Relaxed structures: MgTaReZn

In MgTaReZn, one Re atom in 8 was replaced by V, Cr or Mo. All runs used one cell of 32 atoms, in which the atoms and the lattice relaxed.

V substituting for Re in MgTaReZn (F-43m), 1 in 8, spin-polarized, relaxed in PBEsol (VASP):
{"group": "F-43m", "cell": {"a": 12.632}, "sites": [["Mg", "16e", 0.1247, 0.1247, 0.8753], ["Mg", "16e", 0.1256, 0.1256, 0.3744], ["Re", "4c", 0.25, 0.25, 0.25], ["Re", "24f", 0, 0, 0.2497], ["Ta", "16e", 0.1223, 0.1223, 0.6223], ["Ta", "16e", 0.1254, 0.1254, 0.1254], ["V", "4d", 0.25, 0.25, 0.75], ["Zn", "4a", 0, 0, 0], ["Zn", "4b", 0, 0, 0.5], ["Zn", "24g", 0.0019, 0.25, 0.75]]}

Cr substituting for Re in MgTaReZn (F-43m), 1 in 8, relaxed in PBEsol (VASP):
{"group": "F-43m", "cell": {"a": 12.601}, "sites": [["Cr", "4d", 0.25, 0.25, 0.75], ["Mg", "16e", 0.1251, 0.1251, 0.3749], ["Mg", "16e", 0.1265, 0.1265, 0.8735], ["Re", "4c", 0.25, 0.25, 0.25], ["Re", "24f", 0, 0, 0.2497], ["Ta", "16e", 0.1249, 0.1249, 0.6249], ["Ta", "16e", 0.125, 0.125, 0.125], ["Zn", "4a", 0, 0, 0], ["Zn", "4b", 0, 0, 0.5], ["Zn", "24g", 0.0002, 0.25, 0.75]]}

Mo substituting for Re in MgTaReZn (F-43m), 1 in 8, relaxed in PBEsol (VASP):
{"group": "F-43m", "cell": {"a": 12.633}, "sites": [["Mg", "16e", 0.1246, 0.1246, 0.8754], ["Mg", "16e", 0.1254, 0.1254, 0.3746], ["Mo", "4d", 0.25, 0.25, 0.75], ["Re", "4c", 0.25, 0.25, 0.25], ["Re", "24f", 0, 0, 0.2497], ["Ta", "16e", 0.1233, 0.1233, 0.6233], ["Ta", "16e", 0.1252, 0.1252, 0.1252], ["Zn", "4a", 0, 0, 0], ["Zn", "4b", 0, 0, 0.5], ["Zn", "24g", 0.0009, 0.25, 0.75]]}
